Tetragonal In2Y6Ga3Si from first principles

This crystal was modelled from MgY3Ga2 (P4/mmm) by replacing 25% of the Ga by Si in an ordered pattern, then replacing Mg by In.

We optimised the atoms and lattice with plane-wave r2SCAN in our DFT code, keeping the symmetry. For comparison we relaxed it with the hybrid HSE06 (our DFT code), PBEsol (our DFT code) and the hybrid HSE12+SOC (our DFT code).

Computing times, on virtual CPUs of a shared AMD EPYC server
Method | k-points | One run
r2SCAN (our DFT code) | 6×6×6 | 82 s on 1 CPU
PBEsol (our DFT code) | 6×6×6 | 58 s on 1 CPU
r2SCAN+SOC (our DFT code) | 6×6×6 | 1.9 min on 2 CPUs
TM (VASP) | 6×6×6 | not given
HSE06 (our DFT code) | 6×6×6 | 71 s on 12 CPUs
HSE12+SOC (our DFT code) | 6×6×6 | 8.2 min on 16 CPUs
One run is the wall time to compute the 12-atom cell from scratch, at fixed geometry with those k-points, plus any analysis of its bands, orbitals and charges, which differs between methods.

HSE06 tends to make a metal's bands too wide and its moments too large, so a GGA is often nearer to measurement. HSE12+SOC tends to make a metal's bands too wide and its moments too large, so a GGA is often nearer to measurement. HSE12 is a refit of the screened hybrid HSE06, with more exact exchange. The density of states is a broadened average over interpolated bands, and can be 20% or more from the value at the Fermi level itself.

The crystal is tetragonal (I4mm). Its primitive cell in extended XYZ format, in Å:
12
Lattice="-4.8349 0 0 0 -4.8349 0 2.4174 2.4174 12.1898" pbc="T T T"
In 0 -2.417 6.097
In -2.417 0 6.084
Si 0 -2.417 1.958
Ga -2.417 0 1.951
Ga 0 -2.417 10.241
Ga -2.417 0 10.232
Y 0 0 0.017
Y -2.417 -2.417 0.017
Y 0 0 3.842
Y -2.417 -2.417 3.842
Y 0 0 8.334
Y -2.417 -2.417 8.334

Formation energy (eV/atom): r2SCAN gives −0.618, HSE06 gives −0.605, PBEsol gives −0.592
Volume per atom (Å³): r2SCAN gives 23.75, HSE06 gives 23.77, PBEsol gives 22.91, HSE12+SOC gives 23.69
Bulk modulus (GPa): PBEsol gives 67
Density of states within 0.4 eV of E_F (states/eV per atom): r2SCAN gives 0.62, HSE06 gives 0.54, PBEsol gives 0.67, HSE12+SOC gives 0.49
Highest phonon at Γ (cm⁻¹): r2SCAN gives 251, PBEsol gives 252

It has no band gap in r2SCAN, and the states at the Fermi level are mainly Y d. It has none in HSE06 or HSE12+SOC either.

At 0 K, r2SCAN finds no imaginary vibration at the zone centre, though the machine-learned potential SevenNet-l3i5 finds it unstable, with imaginary vibration in a supercell of 48 atoms (down to 55i cm⁻¹).